Relaxed structures: Fe3Ge

In Fe3Ge, one Fe atom in 24 was replaced by Li, Mg or Si. All runs used one cell of 32 atoms, in which the atoms and the lattice relaxed.

Li substituting for Fe in Fe3Ge (Pm-3m), 1 in 24, spin-polarized, relaxed in PBEsol:
{"group": "P4/mmm", "cell": {"a": 7.139, "c": 7.205}, "sites": [["Fe", "1b", 0, 0, 0.5], ["Fe", "1c", 0.5, 0.5, 0], ["Fe", "1d", 0.5, 0.5, 0.5], ["Fe", "2e", 0, 0.5, 0.5], ["Fe", "2f", 0, 0.5, 0], ["Fe", "8s", 0, 0.2514, 0.2496], ["Fe", "8t", 0.2499, 0.5, 0.2502], ["Ge", "4j", 0.2499, 0.2499, 0], ["Ge", "4k", 0.2492, 0.2492, 0.5], ["Li", "1a", 0, 0, 0]]}

Li substituting for Fe in Fe3Ge (Pm-3m), 1 in 24, spin-polarized, relaxed in HSE06 (doubtful):
{"group": "P4/mmm", "cell": {"a": 7.412, "c": 7.475}, "sites": [["Fe", "1b", 0, 0, 0.5], ["Fe", "1c", 0.5, 0.5, 0], ["Fe", "1d", 0.5, 0.5, 0.5], ["Fe", "2e", 0, 0.5, 0.5], ["Fe", "2f", 0, 0.5, 0], ["Fe", "8s", 0, 0.2499, 0.2497], ["Fe", "8t", 0.2502, 0.5, 0.248], ["Ge", "4j", 0.2507, 0.2507, 0], ["Ge", "4k", 0.2499, 0.2499, 0.5], ["Li", "1a", 0, 0, 0]]}

Mg substituting for Fe in Fe3Ge (Pm-3m), 1 in 24, spin-polarized, relaxed in PBEsol:
{"group": "P4/mmm", "cell": {"a": 7.199, "c": 7.181}, "sites": [["Fe", "1b", 0, 0, 0.5], ["Fe", "1c", 0.5, 0.5, 0], ["Fe", "1d", 0.5, 0.5, 0.5], ["Fe", "2e", 0, 0.5, 0.5], ["Fe", "2f", 0, 0.5, 0], ["Fe", "8s", 0, 0.2571, 0.2522], ["Fe", "8t", 0.2508, 0.5, 0.2524], ["Ge", "4j", 0.2569, 0.2569, 0], ["Ge", "4k", 0.2493, 0.2493, 0.5], ["Mg", "1a", 0, 0, 0]]}

Mg substituting for Fe in Fe3Ge (Pm-3m), 1 in 24, spin-polarized, relaxed in HSE06 (doubtful):
{"group": "P4/mmm", "cell": {"a": 7.452, "c": 7.483}, "sites": [["Fe", "1b", 0, 0, 0.5], ["Fe", "1c", 0.5, 0.5, 0], ["Fe", "1d", 0.5, 0.5, 0.5], ["Fe", "2e", 0, 0.5, 0.5], ["Fe", "2f", 0, 0.5, 0], ["Fe", "8s", 0, 0.2546, 0.2545], ["Fe", "8t", 0.2521, 0.5, 0.248], ["Ge", "4j", 0.2552, 0.2552, 0], ["Ge", "4k", 0.2511, 0.2511, 0.5], ["Mg", "1a", 0, 0, 0]]}

Si substituting for Fe in Fe3Ge (Pm-3m), 1 in 24, spin-polarized, relaxed in PBEsol:
{"group": "P4/mmm", "cell": {"a": 7.54, "c": 6.404}, "sites": [["Fe", "1b", 0, 0, 0.5], ["Fe", "1c", 0.5, 0.5, 0], ["Fe", "1d", 0.5, 0.5, 0.5], ["Fe", "2e", 0, 0.5, 0.5], ["Fe", "2f", 0, 0.5, 0], ["Fe", "8s", 0, 0.2461, 0.2382], ["Fe", "8t", 0.2486, 0.5, 0.2574], ["Ge", "4j", 0.2596, 0.2596, 0], ["Ge", "4k", 0.2439, 0.2439, 0.5], ["Si", "1a", 0, 0, 0]]}
